Relaxed structures from a DFT study of interstitial Na in HfZrO4 (Cmmm)

They can include metastable forms and reference structures, such as a clean host or a free molecule. Learned potentials proposed many of the starting structures, and made any amorphous part.

A periodic cell (Hf12NaO48Zr12, charge +1), relaxed in r2SCAN:
73
Lattice="6.855 -6.8707 0 -6.855 -6.8707 0 0 0 -9.7154" pbc="T T T"
Hf -6.824 -6.892 -9.689
O -2.11 -6.802 -9.666
Hf -0.057 -6.806 -9.709
Hf -3.392 -3.49 -9.708
O -1.339 -3.493 -9.666
Hf 3.377 -3.402 -9.688
O -1.391 -10.332 -9.63
O 4.797 -6.841 -9.629
O 0.042 -12.403 -8.109
Zr 0.067 -10.282 -8.11
O -3.447 -8.981 -8.084
O 3.408 -8.99 -8.122
O -0.002 -8.178 -8.123
Zr -3.487 -6.87 -8.08
Zr 3.34 -6.886 -8.109
O 0.025 -5.541 -8.08
O -3.472 -4.757 -8.079
O 3.364 -4.764 -8.108
Zr 0.038 -3.426 -8.082
O -0.001 -1.316 -8.085
Hf -3.382 -10.336 -6.479
O -1.312 -10.307 -6.479
O 1.366 -10.266 -6.479
O -4.817 -6.866 -6.479
O -2.114 -6.869 -6.479
Hf -0.046 -6.889 -6.479
O 2.04 -6.903 -6.479
O 4.718 -6.86 -6.479
Hf 6.788 -6.833 -6.479
Hf -3.402 -3.409 -6.479
O -1.333 -3.428 -6.48
O 1.368 -3.431 -6.479
O -3.446 -8.981 -4.874
Zr -3.486 -6.869 -4.878
O 0.026 -5.542 -4.878
O -3.472 -4.757 -4.879
Zr 0.037 -3.427 -4.877
O -0.001 -1.316 -4.873
O 0.041 -12.403 -4.85
Zr 0.066 -10.283 -4.849
O 3.409 -8.99 -4.837
O -0.002 -8.178 -4.836
Zr 3.34 -6.886 -4.85
O 3.363 -4.764 -4.849
O -1.391 -10.33 -3.329
Hf -6.824 -6.892 -3.27
O -2.109 -6.804 -3.292
O 4.797 -6.839 -3.33
O -1.34 -3.494 -3.292
Hf 3.377 -3.402 -3.27
O -4.775 -6.883 -3.206
Hf -0.056 -6.808 -3.25
Hf -3.393 -3.489 -3.25
O 1.327 -3.413 -3.206
O 1.318 -10.236 -3.123
O 2.089 -6.936 -3.121
O -0.122 -12.446 -1.621
Zr -0.282 -10.413 -1.622
O -3.389 -8.979 -1.621
O 3.688 -9.009 -1.622
Na 1.702 -8.581 -1.618
O -0.285 -8.162 -1.621
Zr -3.371 -6.882 -1.621
Zr 3.691 -6.751 -1.621
O -0.024 -5.522 -1.622
O -3.424 -4.774 -1.622
O 3.525 -4.72 -1.622
Zr -0.077 -3.412 -1.622
O -0.056 -1.317 -1.621
O 1.319 -10.235 -0.121
O 2.089 -6.933 -0.122
O -4.775 -6.884 -0.036
O 1.328 -3.413 -0.037

A periodic cell (Hf12NaO48Zr12, charge -1), relaxed in r2SCAN:
73
Lattice="6.855 -6.8707 0 -6.855 -6.8707 0 0 0 -9.7154" pbc="T T T"
Hf -3.396 -10.13 -9.693
O 4.806 -6.877 -9.712
O -4.762 -6.847 -9.701
Hf -0.014 -0.041 -9.695
O 3.483 -4.706 -8.322
O -0.012 -12.443 -8.092
Zr 0.053 -10.339 -8.1
O 3.424 -8.946 -8.11
O -0.028 -8.238 -8.117
Zr -3.375 -6.832 -8.088
O 0.027 -5.591 -8.087
O -3.396 -4.7 -8.098
Zr 0.003 -3.495 -8.104
O 0.095 -1.368 -8.112
O -3.415 -8.949 -8.037
Zr 3.431 -6.725 -7.956
O -1.323 -10.351 -6.499
O 1.348 -10.286 -6.458
Hf 3.44 -10.192 -6.48
O 1.994 -7.161 -6.458
O 4.893 -7.169 -6.472
Hf 0.007 -6.967 -6.468
O -2.069 -6.913 -6.462
O -4.754 -6.842 -6.493
Hf 3.459 -3.677 -6.504
O 1.383 -3.527 -6.493
O -1.31 -3.369 -6.473
Hf 0.027 -0.067 -6.494
Zr 3.462 -6.683 -5.006
O -3.358 -4.783 -4.954
O -0.046 -12.442 -4.899
Zr -0.038 -10.364 -4.865
O -3.429 -8.982 -4.888
Zr -3.459 -6.93 -4.885
O -0.006 -5.521 -4.947
Zr 0.068 -3.406 -4.889
O 0.112 -1.334 -4.818
O 3.392 -9.022 -4.744
O 0.031 -8.192 -4.723
O 3.577 -4.683 -4.686
O 1.353 -10.564 -3.254
Hf -3.294 -3.639 -3.284
O -1.273 -3.54 -3.255
Hf -0.019 -13.709 -3.241
O -1.318 -10.253 -3.22
Hf -3.414 -10.202 -3.223
Na 1.781 -8.552 -3.245
O -4.767 -6.799 -3.232
O 4.81 -6.822 -3.232
O -2.103 -6.741 -3.244
Hf -0.067 -6.628 -3.24
O 2.065 -6.535 -3.224
O 1.37 -3.434 -3.228
O 3.386 -8.966 -1.729
O 0.105 -8.168 -1.728
O -0.009 -12.427 -1.582
Zr -0.022 -10.357 -1.612
O -3.403 -8.878 -1.639
Zr -3.446 -6.806 -1.589
Zr 3.496 -6.709 -1.604
O -3.362 -4.733 -1.551
O 3.5 -4.65 -1.593
Zr 0.053 -3.396 -1.595
O 0.022 -1.318 -1.643
O -0.052 -5.503 -1.538
O 1.362 -10.294 -0.019
O -1.306 -10.23 -0.004
Hf 3.442 -10.17 -0.01
O -2.056 -6.894 -0.008
Hf 0.068 -6.934 -0.011
O 2.094 -6.84 -0.018
O -1.323 -3.374 -0.004
O 1.367 -3.394 -0.003

A periodic cell (Hf12NaO48Zr12, atomic moments summing to 0.8 μB), relaxed in r2SCAN:
73
Lattice="6.855 -6.8707 0 -6.855 -6.8707 0 0 0 -9.7154" pbc="T T T"
Hf -6.827 -6.884 -9.694
O -2.107 -6.802 -9.667
Hf -0.05 -6.804 -9.706
Hf -3.397 -3.496 -9.708
O -1.341 -3.492 -9.666
Hf 3.381 -3.415 -9.695
O -1.394 -10.33 -9.609
O 4.802 -6.828 -9.612
O 0.057 -12.402 -8.105
Zr 0.076 -10.284 -8.112
O -3.441 -8.987 -8.087
O 3.414 -8.997 -8.124
O -0.003 -8.171 -8.125
Zr -3.486 -6.877 -8.084
Zr 3.332 -6.887 -8.112
O 0.025 -5.534 -8.079
O -3.477 -4.762 -8.077
O 3.346 -4.768 -8.106
Zr 0.041 -3.422 -8.084
O -0.007 -1.31 -8.086
Hf -3.379 -10.333 -6.479
O -1.311 -10.315 -6.483
O 1.372 -10.241 -6.481
O -4.817 -6.888 -6.48
O -2.116 -6.871 -6.478
Hf -0.047 -6.889 -6.481
O 2.034 -6.927 -6.477
O 4.717 -6.852 -6.475
Hf 6.786 -6.835 -6.479
Hf -3.402 -3.409 -6.478
O -1.333 -3.426 -6.481
O 1.369 -3.409 -6.478
O 0.061 -12.4 -4.852
O -3.441 -8.987 -4.872
Zr -3.489 -6.875 -4.874
O 0.029 -5.535 -4.882
O -3.474 -4.763 -4.88
O 3.35 -4.766 -4.853
Zr 0.037 -3.421 -4.875
O -0.007 -1.31 -4.87
Zr 0.074 -10.281 -4.846
O 3.411 -8.997 -4.834
O -0.007 -8.171 -4.835
Zr 3.33 -6.883 -4.847
O -1.395 -10.34 -3.346
Hf -6.829 -6.882 -3.263
O -2.108 -6.805 -3.292
Hf -0.051 -6.802 -3.251
O 4.801 -6.837 -3.349
Hf -3.4 -3.492 -3.252
O -1.342 -3.495 -3.291
Hf 3.379 -3.413 -3.265
O -4.773 -6.903 -3.205
O 1.324 -3.399 -3.206
O 1.32 -10.225 -3.118
O 2.084 -6.943 -3.121
O -0.112 -12.441 -1.619
Zr -0.295 -10.392 -1.62
O -3.381 -8.985 -1.622
O 3.691 -9.011 -1.622
Na 1.703 -8.583 -1.62
O -0.285 -8.157 -1.621
Zr -3.37 -6.886 -1.621
Zr 3.703 -6.775 -1.622
O -0.021 -5.519 -1.62
O -3.427 -4.779 -1.623
O 3.518 -4.727 -1.624
Zr -0.079 -3.411 -1.622
O -0.067 -1.312 -1.621
O 1.323 -10.225 -0.121
O 2.086 -6.942 -0.125
O -4.772 -6.899 -0.038
O 1.325 -3.395 -0.038

A periodic cell (Hf12NaO48Zr12, charge +1), relaxed in r2SCAN:
73
Lattice="6.855 -6.8707 0 -6.855 -6.8707 0 0 0 -9.7154" pbc="T T T"
Hf -3.424 -10.27 -9.696
O -1.34 -10.278 -9.696
O -4.761 -6.88 -9.702
O 4.786 -6.909 -9.695
O 1.353 -3.439 -9.702
Hf 0.016 -0.045 -9.695
O 0.008 -12.441 -8.097
Zr 0.04 -10.335 -8.096
O -3.427 -8.962 -8.097
O 3.399 -8.961 -8.098
O 0.048 -8.225 -8.097
Zr 3.405 -6.852 -8.096
Zr -3.384 -6.822 -8.097
O 0.003 -5.593 -8.095
O -3.414 -4.723 -8.097
O 3.439 -4.745 -8.097
Zr -0.027 -3.494 -8.097
O 0.02 -1.356 -8.096
Hf -3.42 -10.272 -6.498
O -1.337 -10.278 -6.495
O 1.345 -10.302 -6.453
Hf 3.422 -10.246 -6.466
O -4.762 -6.878 -6.492
O -2.061 -6.937 -6.469
Hf 0.025 -6.941 -6.466
O 2.102 -6.884 -6.452
O 4.784 -6.911 -6.496
O -1.347 -3.379 -6.468
O 1.355 -3.438 -6.493
Hf 0.013 -0.043 -6.497
O -0.043 -12.441 -4.899
Zr -0.045 -10.362 -4.868
Zr -3.444 -6.912 -4.883
Zr 3.494 -6.821 -4.868
O -0.027 -5.518 -4.943
O -3.381 -4.797 -4.945
O 3.49 -4.746 -4.898
Zr 0.039 -3.4 -4.885
O -3.437 -8.994 -4.833
O 0.028 -1.32 -4.832
O 3.364 -9.011 -4.739
O 0.081 -8.177 -4.74
Hf 0.028 -13.702 -3.24
O 1.334 -10.586 -3.238
O -1.356 -10.319 -3.241
Na 1.726 -8.592 -3.216
O 4.804 -6.865 -3.242
O -4.764 -6.83 -3.238
O -2.104 -6.772 -3.24
Hf -0.091 -6.622 -3.24
O 2.112 -6.599 -3.238
Hf -3.313 -3.69 -3.241
O -1.302 -3.545 -3.241
O 1.356 -3.481 -3.238
Hf 3.422 -3.478 -3.24
O 3.369 -9.01 -1.74
O 0.075 -8.177 -1.735
O -0.048 -12.442 -1.579
Zr -0.055 -10.366 -1.608
O -3.435 -8.993 -1.645
Zr -3.44 -6.911 -1.595
Zr 3.504 -6.817 -1.608
O 3.494 -4.744 -1.581
Zr 0.034 -3.401 -1.594
O 0.027 -1.321 -1.646
O -0.028 -5.519 -1.536
O -3.38 -4.796 -1.536
O 1.343 -10.303 -0.028
Hf 3.42 -10.245 -0.015
O -2.06 -6.934 -0.008
Hf 0.026 -6.941 -0.014
O 2.104 -6.885 -0.029
O -1.349 -3.379 -0.009

A periodic cell (Hf12NaO48Zr12, charge -1), relaxed in r2SCAN:
73
Lattice="6.855 -6.8707 0 -6.855 -6.8707 0 0 0 -9.7154" pbc="T T T"
O -1.362 -10.317 -9.704
Hf 3.461 -10.168 -9.704
O 1.298 -10.076 -9.712
O -4.793 -7.228 -9.711
O 4.749 -7.054 -9.704
O -2.1 -6.899 -9.703
O 2.082 -6.924 -9.711
Hf 0.001 -6.846 -9.707
O -1.478 -3.712 -9.706
O 1.448 -3.742 -9.708
Hf 3.418 -3.493 -9.706
Hf -0.074 -0.497 -9.705
O 0.041 -12.434 -8.162
O -3.611 -4.811 -8.169
Zr -0.004 -3.355 -8.202
Zr -0.076 -10.268 -8.065
O -3.421 -9.048 -8.069
O -0.068 -8.177 -8.063
Zr -3.398 -6.967 -8.07
Zr 3.409 -6.886 -8.072
O -0.009 -5.565 -8.098
O 3.487 -4.813 -8.079
O 3.466 -9.004 -8.026
O -0.089 -1.346 -7.835
Hf -0.019 -13.606 -6.474
O 1.321 -10.29 -6.484
O -4.781 -6.888 -6.484
O -2.11 -6.871 -6.458
O 2.066 -6.903 -6.475
Hf -0.016 -6.794 -6.471
O 4.747 -6.827 -6.452
Hf -3.431 -3.536 -6.478
O -1.394 -3.507 -6.467
Hf 3.365 -3.509 -6.45
O 1.336 -3.441 -6.466
O -1.373 -10.315 -6.448
Zr 0.008 -10.219 -4.852
O 3.395 -9.051 -4.851
Zr 3.417 -6.959 -4.85
Zr -3.491 -6.937 -4.852
O 0 -5.516 -4.851
O -0.018 -1.259 -4.852
O 0.015 -12.334 -4.848
O -3.437 -9.027 -4.85
O -0.022 -8.149 -4.849
O -3.494 -4.823 -4.848
O 3.383 -4.819 -4.849
Zr -0.047 -3.337 -4.849
O -1.377 -10.313 -3.258
O 4.751 -6.828 -3.253
Hf -0.012 -13.609 -3.225
O 1.316 -10.288 -3.211
O -4.776 -6.892 -3.209
O -2.105 -6.87 -3.249
O 2.068 -6.905 -3.221
Hf -0.008 -6.79 -3.229
Hf -3.434 -3.537 -3.219
O -1.395 -3.504 -3.235
Hf 3.363 -3.511 -3.249
O 1.333 -3.44 -3.232
O -0.101 -1.346 -1.86
O 3.471 -9.006 -1.671
Zr -0.091 -10.256 -1.635
O -3.41 -9.05 -1.63
O -0.08 -8.173 -1.638
Zr -3.377 -6.974 -1.632
Zr 3.421 -6.889 -1.632
O -0.014 -5.564 -1.602
O 3.489 -4.814 -1.621
O 0.027 -12.429 -1.546
O -3.602 -4.813 -1.534
Zr -0.008 -3.354 -1.495
Na 1.589 -12.107 -0.028

A periodic cell (Hf12NaO48Zr12, charge +1), relaxed in r2SCAN:
73
Lattice="6.855 -6.8707 0 -6.855 -6.8707 0 0 0 -9.7154" pbc="T T T"
O -1.388 -10.327 -9.706
O 1.304 -10.057 -9.71
Hf 3.508 -10.081 -9.706
O -4.779 -7.173 -9.709
O 4.716 -6.999 -9.706
O -2.086 -6.906 -9.706
Hf -0.009 -6.934 -9.707
O 2.057 -6.938 -9.709
O -1.334 -3.359 -9.707
O 1.323 -3.421 -9.709
Hf 3.388 -3.423 -9.707
Hf -0.127 -0.277 -9.706
O 0.048 -12.468 -8.208
O -3.523 -4.765 -8.207
Zr -0.08 -10.275 -8.079
O -0.076 -8.202 -8.05
Zr -3.396 -6.951 -8.079
Zr 3.375 -6.859 -8.065
O -0.008 -5.581 -8.113
O 3.386 -4.78 -8.113
Zr 0.004 -3.5 -8.064
O -3.397 -9.029 -8.05
O 3.441 -8.975 -8.005
O -0.063 -1.385 -8.006
Hf -0.011 -13.702 -6.482
O -1.369 -10.366 -6.452
O 1.312 -10.342 -6.495
O -4.787 -6.891 -6.494
O -2.105 -6.868 -6.451
Hf -0.022 -6.858 -6.451
O 2.057 -6.894 -6.455
O 4.759 -6.839 -6.479
Hf -3.464 -3.528 -6.482
O -1.38 -3.522 -6.479
O 1.322 -3.465 -6.455
Hf 3.402 -3.501 -6.451
Zr 0.008 -10.308 -4.851
O 3.408 -9.052 -4.851
Zr 3.437 -6.95 -4.85
O -0.017 -5.548 -4.851
O 3.397 -4.813 -4.851
Zr -0.057 -3.408 -4.851
O -0.028 -1.309 -4.85
O 0.012 -12.42 -4.85
O -3.45 -9.028 -4.849
O -0.024 -8.203 -4.85
Zr -3.484 -6.923 -4.85
O -3.487 -4.811 -4.85
O -1.371 -10.365 -3.251
O -2.103 -6.867 -3.251
Hf -0.019 -6.855 -3.251
Hf 3.398 -3.503 -3.25
Hf -0.009 -13.702 -3.216
O 1.31 -10.342 -3.204
O -4.785 -6.892 -3.203
O 2.059 -6.895 -3.244
O 4.76 -6.839 -3.223
Hf -3.466 -3.528 -3.217
O -1.38 -3.52 -3.223
O 1.321 -3.467 -3.244
O -3.393 -9.03 -1.651
O 3.443 -8.976 -1.694
O -0.08 -8.2 -1.65
O -0.063 -1.385 -1.693
Zr -0.089 -10.272 -1.624
Zr -3.386 -6.955 -1.623
Zr 3.379 -6.859 -1.636
O -0.01 -5.58 -1.587
O 3.388 -4.78 -1.587
Zr 0 -3.499 -1.636
O 0.041 -12.467 -1.495
O -3.517 -4.765 -1.496
Na -5.163 -5.178 -0.011

A periodic cell (Hf24NaO96Zr24, charge +1), relaxed in r2SCAN:
145
Lattice="-13.71 0 0 -6.855 -6.8707 9.7154 -6.855 6.8707 9.7154" pbc="T T T"
Hf -13.67 -0.001 0.011
O -2.048 0.038 0.074
Zr -10.321 0.002 1.638
Zr -3.501 -0.015 1.609
O -15.815 0.001 3.214
Hf -13.736 0.013 3.234
O -8.949 -0.001 3.235
Hf -6.873 -0.01 3.247
O -4.79 -0.016 3.241
O -11.646 -0.001 3.255
O -10.271 -2.113 4.848
O -13.725 -1.324 4.848
O -6.843 1.319 4.85
Zr -13.704 -3.431 4.859
Zr -6.857 -3.433 4.856
O -17.134 -2.114 4.86
O -6.861 -1.323 4.86
Zr -10.292 -0.007 4.86
Zr -3.428 -0.004 4.856
O -13.692 1.327 4.87
O -10.301 2.107 4.85
O -3.459 2.107 4.854
O -15.093 3.395 6.404
O -8.184 3.381 6.436
Hf -17.141 -3.442 6.479
O -15.056 -3.441 6.472
O -12.361 -3.429 6.482
Hf -10.281 -3.407 6.459
O -8.201 -3.43 6.469
O -5.511 -3.439 6.481
O -15.794 -0.007 6.469
Hf -13.714 -0.03 6.459
O -11.635 -0.008 6.482
O -8.94 0.004 6.472
Hf -6.854 0.005 6.479
O -4.774 0.002 6.481
Hf -17.182 3.435 6.466
Hf -10.233 3.385 6.466
O -5.522 3.44 6.5
O -12.379 3.505 6.586
O -6.896 -5.554 8.096
O -13.721 -5.534 8.096
O -17.133 -4.763 8.096
O -10.233 -4.729 8.096
Zr -13.718 -3.423 8.097
Zr -6.857 -3.429 8.097
O -17.134 -2.116 8.097
O -10.283 -2.109 8.097
O -13.713 -1.328 8.096
O -6.861 -1.32 8.097
Zr -17.139 -0.008 8.097
Zr -10.278 -0.013 8.097
O -13.763 1.292 8.096
O -6.862 1.326 8.097
O -17.1 2.117 8.096
O -10.275 2.096 8.096
Zr -13.971 3.312 8.096
Zr -6.902 3.437 8.097
O -10.008 4.735 8.096
O -17.104 4.753 8.097
Na -11.999 5.152 8.098
O -13.989 5.569 8.097
O -6.891 5.551 8.096
O -12.379 3.505 9.606
Hf -13.765 -6.821 9.727
O -19.221 -3.439 9.712
Hf -17.141 -3.442 9.714
O -15.056 -3.441 9.721
O -12.361 -3.429 9.71
Hf -10.281 -3.407 9.733
O -8.202 -3.43 9.724
O -18.484 0.002 9.712
O -15.794 -0.007 9.724
Hf -13.714 -0.029 9.733
O -11.634 -0.008 9.71
O -8.94 0.004 9.721
Hf -6.854 0.005 9.714
O -19.232 3.439 9.693
Hf -17.18 3.435 9.727
Hf -10.231 3.385 9.727
O -15.813 -6.817 9.758
O -15.093 3.395 9.789
O -8.183 3.381 9.757
O -20.537 -5.544 11.338
O -13.695 -5.543 11.343
O -17.153 -4.755 11.343
O -10.305 -4.764 11.323
Zr -20.567 -3.433 11.337
Zr -13.704 -3.43 11.333
O -17.135 -2.114 11.332
O -10.271 -2.113 11.345
O -20.571 -1.323 11.333
O -13.725 -1.324 11.345
Zr -17.138 -0.004 11.337
Zr -10.291 -0.006 11.333
O -20.553 1.318 11.343
O -13.691 1.327 11.323
O -17.169 2.107 11.338
O -10.3 2.107 11.342
Zr -13.64 3.449 11.325
O -10.296 4.747 11.316
O -17.161 4.756 11.339
O -20.545 5.548 11.338
O -13.701 5.558 11.316
Zr -20.53 3.431 11.353
Hf -17.123 -3.426 12.946
O -12.35 -3.436 12.938
Hf -20.583 -0.011 12.946
O -11.646 0 12.938
O -21.902 3.435 12.95
O -15.036 3.432 12.93
Hf -10.261 -3.45 12.958
O -21.892 -3.438 12.978
O -19.207 -3.421 12.952
O -15.047 -3.436 12.958
O -22.659 -0.001 12.959
O -18.5 -0.016 12.952
O -15.815 0.002 12.978
Hf -13.736 0.014 12.958
O -19.204 3.434 12.97
Hf -17.115 3.42 12.95
Hf -10.267 3.444 12.963
O -12.351 3.45 12.957
Zr -20.498 -3.423 14.583
Zr -13.677 -3.439 14.555
O -17.15 -2.124 14.592
O -10.306 -2.114 14.569
O -20.556 -1.313 14.591
O -13.69 -1.323 14.57
Zr -17.211 -0.015 14.584
Zr -10.321 0.002 14.555
O -20.55 1.327 14.566
O -13.682 1.327 14.57
O -17.16 2.106 14.586
O -10.298 2.116 14.565
O -15.758 0.039 16.119
Hf -20.619 0.048 16.181
Hf -13.67 0 16.182
O -11.619 -0.006 16.216
O -22.667 0.053 16.151
O -18.472 -0.072 16.302
Zr -23.949 -0.003 17.812
Zr -16.88 0.123 17.812
O -18.472 -0.071 19.322
O -25.329 -0.006 19.408

A periodic cell (Hf24NaO96Zr24, charge -1), relaxed in r2SCAN:
145
Lattice="-13.71 0 0 -6.855 -6.8707 9.7154 -6.855 6.8707 9.7154" pbc="T T T"
Hf -0.004 0 -0.001
Zr -10.284 -0.012 1.617
Zr -3.434 0.02 1.628
O -15.795 -0.003 3.245
Hf -13.717 -0.009 3.242
O -11.635 -0.033 3.237
O -8.951 0.016 3.245
O -4.775 0.013 3.239
Hf -6.864 0.071 3.226
O -3.442 -2.139 4.831
Zr -10.306 -0.023 4.845
O -13.694 1.37 4.797
Zr -13.728 -3.382 4.929
Zr -6.849 -3.385 4.876
O -10.282 -2.128 4.85
O -13.715 -1.286 4.86
O -6.857 -1.294 4.853
Zr -3.424 -0.033 4.853
O -6.852 1.349 4.874
O -10.312 2.089 4.859
O -3.442 2.09 4.867
Hf -17.134 -3.451 6.477
O -15.091 -3.455 6.476
Hf -10.309 -3.471 6.459
O -12.354 -3.436 6.483
O -8.205 -3.418 6.465
O -5.519 -3.397 6.48
O -11.609 0.025 6.493
O -8.932 -0.004 6.471
Hf -6.84 0.018 6.466
O -4.769 -0.032 6.484
O -15.796 0.055 6.469
Hf -13.698 0.16 6.488
Hf -17.162 3.414 6.476
O -15.075 3.429 6.459
O -12.381 3.437 6.491
Hf -10.3 3.374 6.485
O -8.219 3.406 6.477
O -5.518 3.446 6.462
O -13.762 -1.328 7.852
O -10.242 4.772 8.039
O -13.707 -5.55 8.094
O -6.863 -5.548 8.102
O -17.233 -4.788 8.065
O -10.214 -4.779 8.077
Zr -6.872 -3.436 8.091
O -17.122 -2.135 8.102
O -10.253 -2.149 8.08
O -6.869 -1.312 8.097
Zr -10.223 -0.082 8.076
Zr -17.127 -0.025 8.088
O -6.852 1.329 8.099
O -17.143 2.093 8.104
Zr -6.847 3.438 8.064
Zr -13.779 3.505 8.08
O -17.145 4.741 8.09
O -6.861 5.545 8.096
O -13.762 5.58 8.068
Zr -13.733 -3.343 8.219
O -13.656 1.337 8.156
O -10.376 2.104 8.199
Hf -13.715 -6.812 9.714
O -15.182 -3.745 9.713
O -12.264 -3.69 9.715
Hf -17.172 -3.495 9.714
Hf -10.273 -3.473 9.715
O -19.251 -3.433 9.714
O -8.193 -3.439 9.714
Hf -13.772 -0.467 9.717
O -11.631 -0.326 9.713
O -15.788 -0.112 9.716
Hf -20.544 0.001 9.714
O -18.474 0.002 9.713
O -8.928 0.002 9.716
Na -12.091 1.665 9.699
O -19.228 3.429 9.714
Hf -17.166 3.425 9.714
O -15.086 3.451 9.715
O -8.189 3.47 9.715
Hf -10.198 3.623 9.715
O -12.38 3.691 9.713
O -18.49 6.846 9.714
O -11.624 6.837 9.714
O -8.945 6.83 9.714
O -15.807 6.862 9.714
Zr -13.732 -3.344 11.21
O -10.378 2.105 11.229
O -13.707 -5.55 11.334
O -20.573 -5.548 11.326
Zr -20.581 -3.436 11.337
O -17.123 -2.135 11.327
O -10.256 -2.148 11.348
O -20.576 -1.312 11.332
Zr -17.132 -0.025 11.341
O -20.56 1.329 11.33
O -13.651 1.334 11.267
O -17.145 2.092 11.324
Zr -13.772 3.501 11.346
O -17.146 4.741 11.339
O -20.57 5.545 11.333
O -17.233 -4.788 11.363
O -10.214 -4.778 11.351
Zr -10.232 -0.079 11.352
Zr -20.555 3.438 11.365
O -10.242 4.772 11.39
O -13.76 5.578 11.361
O -13.755 -1.33 11.581
O -19.228 -3.397 12.948
O -12.354 -3.437 12.945
O -18.48 -0.032 12.946
O -11.611 0.027 12.939
Hf -13.701 0.162 12.941
O -12.379 3.437 12.939
Hf -10.299 3.374 12.944
Hf -17.133 -3.452 12.951
O -15.091 -3.456 12.952
Hf -10.309 -3.47 12.969
O -21.915 -3.417 12.963
O -22.644 -0.004 12.955
Hf -20.553 0.018 12.962
O -15.796 0.056 12.958
O -21.928 3.406 12.951
O -19.227 3.446 12.967
Hf -17.16 3.413 12.953
O -15.073 3.426 12.967
Zr -13.728 -3.382 14.499
Zr -20.558 -3.385 14.552
O -23.993 -2.127 14.578
O -17.152 -2.139 14.597
O -20.568 -1.294 14.575
O -13.718 -1.285 14.568
Zr -17.133 -0.034 14.576
Zr -10.304 -0.023 14.584
O -20.562 1.35 14.554
O -13.694 1.37 14.634
O -17.152 2.09 14.562
O -10.311 2.09 14.57
O -22.661 0.016 16.183
O -18.485 0.011 16.189
O -15.796 -0.003 16.184
Hf -13.717 -0.009 16.187
O -11.634 -0.034 16.191
Hf -20.573 0.073 16.202
Zr -23.994 -0.012 17.811
Zr -17.144 0.02 17.801

A periodic cell (Hf12NaO48Zr12, charge +1), relaxed in r2SCAN:
73
Lattice="6.855 -6.8707 0 -6.855 -6.8707 0 0 0 -9.7154" pbc="T T T"
Hf -3.466 -10.248 -9.686
O -2.081 -6.874 -9.689
O -1.352 -3.427 -9.689
Hf 0.034 -0.056 -9.686
O -1.378 -10.311 -9.636
O 4.801 -6.865 -9.637
O 0.035 -12.424 -8.108
Zr 0.063 -10.315 -8.094
O -3.437 -8.963 -8.083
O 3.398 -8.965 -8.108
O 0.025 -8.209 -8.108
Zr 3.362 -6.859 -8.093
Zr -3.428 -6.829 -8.09
O 0.017 -5.578 -8.091
O 3.389 -4.75 -8.107
O -3.45 -4.726 -8.092
Zr -0.002 -3.472 -8.09
O 0.005 -1.341 -8.083
Hf -3.39 -10.309 -6.487
O -1.314 -10.29 -6.484
O 1.364 -10.275 -6.468
Hf 3.443 -10.252 -6.482
O -4.798 -6.872 -6.492
O -2.093 -6.913 -6.469
Hf -0.02 -6.922 -6.482
O 2.059 -6.898 -6.468
O 4.738 -6.886 -6.483
Hf 6.813 -6.864 -6.487
O -1.339 -3.391 -6.469
O 1.367 -3.43 -6.491
O 0.005 -12.416 -4.879
O -3.444 -8.99 -4.85
Zr -3.492 -6.904 -4.886
O -0.012 -5.517 -4.937
O -3.418 -4.787 -4.937
O 3.418 -4.758 -4.879
Zr 0.06 -3.4 -4.885
O 0.013 -1.313 -4.851
Zr 0.04 -10.302 -4.844
O 3.362 -9.011 -4.755
O 0.061 -8.164 -4.754
Zr 3.382 -6.873 -4.844
O -1.374 -10.327 -3.293
Hf -6.833 -6.852 -3.259
O -2.122 -6.758 -3.276
O 4.798 -6.846 -3.294
Hf -0.102 -6.666 -3.268
Hf -3.333 -3.639 -3.267
O -1.311 -3.545 -3.276
Hf 3.4 -3.452 -3.26
O 1.33 -10.474 -3.184
O -4.775 -6.852 -3.216
O 2.095 -6.702 -3.183
O 1.343 -3.451 -3.216
Na 1.71 -8.587 -2.439
O 3.583 -9.004 -1.678
O -0.162 -8.172 -1.676
O -0.107 -12.456 -1.59
Zr -0.217 -10.414 -1.592
O -3.406 -8.983 -1.639
Zr -3.399 -6.896 -1.603
Zr 3.638 -6.76 -1.593
O -0.032 -5.517 -1.568
O -3.4 -4.786 -1.567
O 3.531 -4.719 -1.59
Zr -0.035 -3.408 -1.604
O -0.025 -1.321 -1.639
O 1.315 -10.241 -0.108
O 2.107 -6.932 -0.107
Hf 3.419 -10.268 -0.021
O -4.765 -6.887 -0.014
Hf 0.003 -6.907 -0.021
O 1.334 -3.419 -0.015
